Monoclinic Fe5Co3B4 from first principles

The starting structure is that of Fe2B (I4/mcm), with 3/8 of the Fe replaced by Co in one ordered arrangement.

Structure relaxed by LDA in the program VASP. Relaxed separately: the machine-learned potential MACE-MPA-0.

Computing times, on virtual CPUs of a shared server
Method | k-points | One run
LDA (VASP) | 9×9×5 | 3.6 min on 12 CPUs
MACE-MPA-0 | n/a | under 1 s on 1 CPU
One run is the wall time to compute the 12-atom cell from scratch, at fixed geometry with those k-points, plus any analysis of its bands, orbitals and charges, which differs between methods.

Bulk Fe5Co3B4 was computed with parallel spins. At its relaxed geometry under LDA, one antiparallel start ends about 70 meV per magnetic atom higher, and no other order was tried. The k-mesh alone can make changes of about 3% in the density of states, so its trend here is hardly resolved.

The crystal is monoclinic (Cm). Its primitive cell in extended XYZ format, in Å:
12
Lattice="0.0128 -3.4648 2.0463 0.0128 -3.4648 -2.0463 6.9897 0.0001 0" pbc="T T T"
B 0.017 -3.469 -1.036
B 0.017 -3.469 1.036
B 3.503 -3.467 1.037
B 3.503 -3.467 -1.037
Fe 0.624 -5.187 0
Fe 1.75 -2.863 0
Fe 6.391 -1.742 0
Fe 5.258 -4.065 0
Fe 5.276 -6.331 0
Co 2.905 -5.187 0
Co 1.751 -0.587 0
Co 4.107 -1.742 0

At 0 K, MACE-MPA-0 finds no imaginary vibration in a supercell of 48 atoms.

Property | LDA | MACE-MPA-0
Formation energy (eV/atom) | −0.396 | −0.302
Spin moment per atom (μB) | 0.79 | n/a
Volume per atom (Å³) | 8.26 | 8.86
Bulk modulus (GPa) | n/a | 239

It has no band gap in LDA, and the states at the Fermi level are mainly Fe d and Co d. In Quantum ESPRESSO, LDA gives a spin moment per atom of 0.87 μB.